Relaxed structures: Rb3NbSeTe3

One point defect at a time was put into Rb3NbSeTe3: Rb vacancy; Nb vacancy; Se-on-Te antisite. The perfect cell has 32 atoms. Its lattice was held, and the atoms relaxed.

Rb3NbSeTe3 (R3m), relaxed in PBEsol (GPAW):
{"group": "R3m", "cell": {"a": 12.357, "c": 7.208}, "sites": [["Nb", "3a", 0, 0, 0.6207], ["Rb", "9b", 0.0255, 0.5128, 0.6636], ["Se", "3a", 0, 0, 0.9482], ["Te", "9b", 0.0999, 0.5499, 0.1749]]}

A neutral Rb vacancy in Rb3NbSeTe3 (R3m), 32-atom cell, relaxed in r2SCAN (VASP):
31
Lattice="0 7.2842 -9.7765 6.3083 -3.6421 -9.7765 -6.3083 -3.6421 -9.7765" pbc="T T T"
Se -0.051 0.029 -28.923
Nb 0.014 -0.008 -26.558
Te 0.021 -2.525 -25.761
Te 2.197 1.244 -25.761
Te -2.143 1.237 -25.685
Rb 0.327 -3.278 -22.112
Rb 3.002 1.355 -22.112
Rb -2.826 1.632 -22.047
Se 0.01 -0.006 -21.632
Nb -0.025 0.014 -19.269
Te -2.215 1.279 -18.546
Te -0.054 -2.493 -18.416
Te 2.132 1.293 -18.416
Rb 3.476 -2.007 -17.098
Rb -3.429 -1.646 -16.881
Rb -0.29 3.793 -16.881
Rb 0.041 -3.29 -14.656
Rb 2.87 1.61 -14.656
Se -0.173 0.1 -14.271
Te 4.203 -2.427 -13.463
Te -4.054 -2.479 -13.437
Te 0.12 4.75 -13.437
Nb -0.096 0.055 -11.916
Te -0.062 -2.461 -11.08
Te 2.1 1.284 -11.08
Te -2.252 1.3 -11.033
Rb -3.446 -1.985 -9.771
Rb -0.004 3.977 -9.771
Rb 3.329 -1.922 -9.695
Se 0.116 -0.067 -6.886
Nb 0.073 -0.042 -4.516

A neutral Rb vacancy in Rb3NbSeTe3 (R3m), 32-atom cell, relaxed in PBEsol (GPAW):
31
Lattice="0 7.1345 -9.6111 6.1787 -3.5673 -9.6111 -6.1787 -3.5673 -9.6111" pbc="T T T"
Se -0.062 0.036 -28.463
Nb 0 0 -26.106
Te 0.016 -2.5 -25.32
Te -2.146 1.239 -25.251
Te 2.173 1.236 -25.32
Rb 0.296 -3.234 -21.728
Rb 2.949 1.36 -21.728
Rb -2.767 1.597 -21.663
Se 0.022 -0.013 -21.29
Nb -0.012 0.007 -18.937
Te -2.189 1.264 -18.228
Te -0.045 -2.488 -18.104
Te 2.133 1.283 -18.104
Rb 3.405 -1.966 -16.798
Rb -3.342 -1.619 -16.593
Rb -0.269 3.704 -16.593
Rb 0.037 -3.222 -14.408
Rb 2.809 1.579 -14.408
Se -0.198 0.114 -14.057
Te -3.927 -2.415 -13.207
Te 4.095 -2.364 -13.234
Te 0.128 4.609 -13.207
Nb -0.101 0.058 -11.712
Te -0.067 -2.446 -10.897
Te 2.085 1.281 -10.897
Te -2.243 1.295 -10.841
Rb -3.371 -1.937 -9.594
Rb -0.008 3.887 -9.594
Rb 3.24 -1.871 -9.524
Se 0.128 -0.074 -6.799
Nb 0.082 -0.047 -4.437

A neutral Nb vacancy in Rb3NbSeTe3 (R3m), 32-atom cell, spin-polarized, relaxed in r2SCAN (VASP):
{"group": "R3m", "cell": {"a": 12.617, "c": 29.33}, "sites": [["Nb", "3a", 0, 0, 0.3404], ["Nb", "3a", 0, 0, 0.5921], ["Nb", "3a", 0, 0, 0.8443], ["Rb", "9b", 0.1784, 0.3568, 0.1632], ["Rb", "9b", 0.1793, 0.3587, 0.4158], ["Rb", "9b", 0.182, 0.3641, 0.6652], ["Rb", "9b", 0.1826, 0.3651, 0.9115], ["Se", "3a", 0, 0, 0.0974], ["Se", "3a", 0, 0, 0.2597], ["Se", "3a", 0, 0, 0.5112], ["Se", "3a", 0, 0, 0.7635], ["Te", "9b", 0.2123, 0.4247, 0.7866], ["Te", "9b", 0.218, 0.436, 0.0348], ["Te", "9b", 0.2184, 0.4369, 0.2873], ["Te", "9b", 0.2187, 0.4374, 0.5397]]}

A neutral Nb vacancy in Rb3NbSeTe3 (R3m), 32-atom cell, spin-polarized, relaxed in PBEsol (GPAW):
{"group": "R3m", "cell": {"a": 12.357, "c": 28.833}, "sites": [["Nb", "3a", 0, 0, 0.3403], ["Nb", "3a", 0, 0, 0.5923], ["Nb", "3a", 0, 0, 0.8438], ["Rb", "9b", 0.1779, 0.3558, 0.1636], ["Rb", "9b", 0.1787, 0.3575, 0.4159], ["Rb", "9b", 0.1818, 0.3635, 0.9119], ["Rb", "9b", 0.1822, 0.3645, 0.6654], ["Se", "3a", 0, 0, 0.0975], ["Se", "3a", 0, 0, 0.2586], ["Se", "3a", 0, 0, 0.5103], ["Se", "3a", 0, 0, 0.762], ["Te", "9b", 0.2106, 0.4212, 0.787], ["Te", "9b", 0.2163, 0.4326, 0.0348], ["Te", "9b", 0.2167, 0.4334, 0.2874], ["Te", "9b", 0.217, 0.434, 0.5393]]}

A neutral Se-on-Te antisite in Rb3NbSeTe3 (R3m), 32-atom cell, relaxed in r2SCAN (VASP):
32
Lattice="0 7.2842 -9.7765 6.3083 -3.6421 -9.7765 -6.3083 -3.6421 -9.7765" pbc="T T T"
Se -0.085 0.049 -28.882
Nb 0.001 -0.001 -26.505
Te 0.018 -2.542 -25.729
Te 2.211 1.255 -25.729
Se -1.94 1.12 -25.644
Rb -2.808 1.621 -22.168
Rb -0.049 -3.405 -21.932
Rb 2.924 1.745 -21.932
Se 0.071 -0.041 -21.6
Nb -0.041 0.024 -19.233
Te -2.255 1.302 -18.54
Te -0.087 -2.467 -18.348
Te 2.093 1.308 -18.348
Rb 3.403 -1.965 -17.103
Rb -3.518 -1.761 -17.101
Rb -0.234 3.927 -17.101
Rb -0.083 -3.392 -14.698
Rb 2.897 1.768 -14.698
Rb -2.911 1.681 -14.584
Se 0.014 -0.008 -14.263
Te -4.095 -2.4 -13.531
Te 4.18 -2.414 -13.523
Te 0.031 4.747 -13.531
Nb 0.042 -0.024 -11.892
Te 0.053 -2.544 -11.086
Te 2.23 1.226 -11.086
Te -2.122 1.225 -11.018
Rb -3.409 -2.057 -9.817
Rb 0.077 3.98 -9.817
Rb 3.313 -1.913 -9.431
Se 0.041 -0.024 -6.957
Nb 0.036 -0.021 -4.582

A neutral Se-on-Te antisite in Rb3NbSeTe3 (R3m), 32-atom cell, relaxed in PBEsol (GPAW):
32
Lattice="0 7.1345 -9.6111 6.1787 -3.5673 -9.6111 -6.1787 -3.5673 -9.6111" pbc="T T T"
Se -0.062 0.036 -28.429
Nb 0.007 -0.004 -26.062
Te 0.018 -2.527 -25.288
Te 2.197 1.248 -25.288
Se -1.933 1.116 -25.227
Rb -2.778 1.604 -21.766
Rb -0.032 -3.334 -21.56
Rb 2.872 1.694 -21.56
Se 0.055 -0.032 -21.264
Nb -0.045 0.026 -18.906
Te -2.24 1.293 -18.206
Te -0.081 -2.453 -18.044
Te 2.083 1.297 -18.044
Rb 3.307 -1.909 -16.789
Rb -3.429 -1.748 -16.805
Rb -0.2 3.843 -16.805
Rb -0.084 -3.339 -14.439
Rb 2.85 1.742 -14.439
Rb -2.851 1.646 -14.346
Se 0.023 -0.013 -14.056
Te -3.99 -2.325 -13.296
Te 4.054 -2.34 -13.268
Te 0.019 4.618 -13.296
Nb 0.044 -0.025 -11.694
Te 0.051 -2.528 -10.895
Te 2.214 1.22 -10.895
Te -2.109 1.217 -10.839
Rb -3.323 -1.993 -9.633
Rb 0.064 3.874 -9.633
Rb 3.261 -1.883 -9.311
Se 0.014 -0.008 -6.858
Nb 0.023 -0.013 -4.493
